Na2Mn2Sb2O7 (P-3m1)

The starting structure is that of K2Sb2Al2O7 (P-3m1), with Al replaced by Mn, and K replaced by Na.

Method
VASP relaxed the atoms and the lattice in PBE+U, with PBE PAW potentials (O, Na_pv, Mn_pv, Sb), a 520 eV cutoff, Gaussian smearing of 0.05 eV, U = 3.9 eV on Mn d and 5×5×3 k-points along the computed cell's own vectors. r2SCAN was run once at that geometry, with no U, from the same starting spins. The spins are collinear and spin–orbit coupling is left out, so no moment has an orbital part. An atom's moment is the part within a sphere round it, so the atoms' moments needn't add up to the cell's. In a test, such moments on V to Ni lay typically 0.2 to 0.4 μB from measured ordered moments. In a test, a search of spin orders like the one below ended with antiparallel spins for three in four known antiferromagnets, and with parallel ones for seven in eight ferromagnets.

Computing times, on virtual CPUs of a shared server
Method | k-points | Work | Runs | Total CPU time
PBE+U (VASP) | 5×5×3 | 1 cell of 13 atoms, relaxed | 7 | 2.9 h
r2SCAN (VASP) | 5×5×3 | 1 cell of 13 atoms, fixed geometry | 1 | 10 min
A total includes any relaxation, mostly from another method's geometry, and further runs for band edges, spin states, other properties or references, whose cells and meshes can differ.

A machine-learned potential finds that the relaxed structure, once disturbed, distorts and gains about 75 meV per atom or more. In a metal, r2SCAN tends to overstate moments. The PBE+U formation energy is against the pure elements, each relaxed by the same method but with no U on Mn. It includes the fitted corrections of Wang et al. (2021) that the Materials Project uses: −0.687 eV for each O and −1.668 eV for each Mn. In a test on known compounds, such values lay typically 0.05 eV per atom from measured enthalpies, and over 0.18 in one case of ten. It doesn't show whether the crystal is stable against other compounds.

Structure
The crystal is trigonal (P-3m1). Its 13-atom cell in extended XYZ format, in Å:
13
Lattice="5.964 0 0 -2.982 5.165 0 0 0 7.8793" pbc="T T T"
O 2.982 3.324 2.452
O 0 1.84 5.427
O -1.388 4.245 5.427
O 1.594 0.92 2.452
O 0 0 0
O 4.37 0.92 2.452
O 1.388 4.245 5.427
Na 0 3.443 3.456
Na 2.982 1.722 4.423
Mn 0 0 1.845
Mn 0 0 6.035
Sb 0 3.443 6.572
Sb 2.982 1.722 1.307

Spin moments in μB, in the same order of atoms:
PBE+U: −0.03 −0.03 −0.03 −0.03 −0.21 −0.03 −0.03 0.00 0.00 4.00 4.00 0.03 0.03
r2SCAN: 0.02 0.02 0.02 0.02 −0.08 0.02 0.02 0.00 0.00 3.75 3.75 0.03 0.03

Results
Property | Method and value
Net spin moment of the 13-atom cell | PBE+U gives 8.00 μB, r2SCAN gives 8.00 μB
Formation energy | PBE+U gives −1.757 eV/atom
Volume | PBE+U gives 18.67 Å³ per atom

In PBE+U the state given has parallel spins, and no gap or one of under 0.1 eV. Its spins started with sizes of 5 μB on Mn. The crystal was first relaxed from a start with parallel spins, and two other patterns of signs were then tried at that geometry. The first state is the one given. The nearest other had antiparallel spins that cancel, and lay 55 meV per atom of Mn above it. An order that wasn't tried may lie lower. The relaxation kept the symmetry of the atoms and their starting spins. Any distortions of under 0.02 Å were then averaged out.